Crystal record: Sc10Bi3Sb5Te2 (Amm2)

Sc10Bi3Sb5Te2 was modelled from Sc5Bi4Se (I4/mmm) by replacing Se by Te, then replacing 62.5% of the Bi by Sb in an ordered pattern.

How was it computed?
We optimised the atoms and lattice with plane-wave r2SCAN in VASP, keeping the symmetry. For comparison we relaxed it with PBEsol (VASP).

Computing times, on virtual CPUs of a shared Intel Xeon server
Method | k-points | One run
r2SCAN (VASP) | 5×5×5 | 5.5 min on 16 CPUs
PBEsol (VASP) | 5×5×5 | 2.7 min on 12 CPUs
One run is the wall time to compute the 20-atom cell from scratch, at fixed geometry with those k-points, plus any analysis of its bands, orbitals and charges, which differs between methods.

The density of states is a broadened average over interpolated bands, and can be 20% or more from the value at the Fermi level itself.

What does the calculation predict?
Property | Method and value
Formation energy (eV/atom) | r2SCAN gives −1.094, PBEsol gives −0.955
Volume per atom (Å³) | r2SCAN gives 26.02, PBEsol gives 25.00
Density of states within 0.4 eV of E_F (states/eV per atom) | r2SCAN gives 0.31, PBEsol gives 0.32

It has no band gap in r2SCAN, and the states at the Fermi level are mainly Sc d. PBEsol in the program GPAW has no result, as it didn't converge within the allowed steps.

What is known of its stability?
At 0 K, the machine-learned potential PET-OMat-S finds no imaginary vibration in a supercell of 80 atoms.

Where are the atoms?
Orthorhombic, Amm2 (No. 38), with a = 5.926 Å, b = 5.926 Å, c = 29.636 Å
Sc 2a (0, 0, 0.0005), 2b (1/2, 0, 0.5022), 2a (0, 0, 0.1996), 2b (1/2, 0, 0.7001), 2b (1/2, 0, 0.3002), 2a (0, 0, 0.8017), 2a (0, 0, 0.3977), 2b (1/2, 0, 0.8978), 2b (1/2, 0, 0.0998), 2a (0, 0, 0.6002)
Te 2a (0, 0, 0.4995), 2b (1/2, 0, 0.9994)
Sb 2a (0, 0, 0.0992), 2b (1/2, 0, 0.6000), 2a (0, 0, 0.9012), 2a (0, 0, 0.2995), 2b (1/2, 0, 0.7997)
Bi 2b (1/2, 0, 0.4014), 2b (1/2, 0, 0.1998), 2a (0, 0, 0.7004)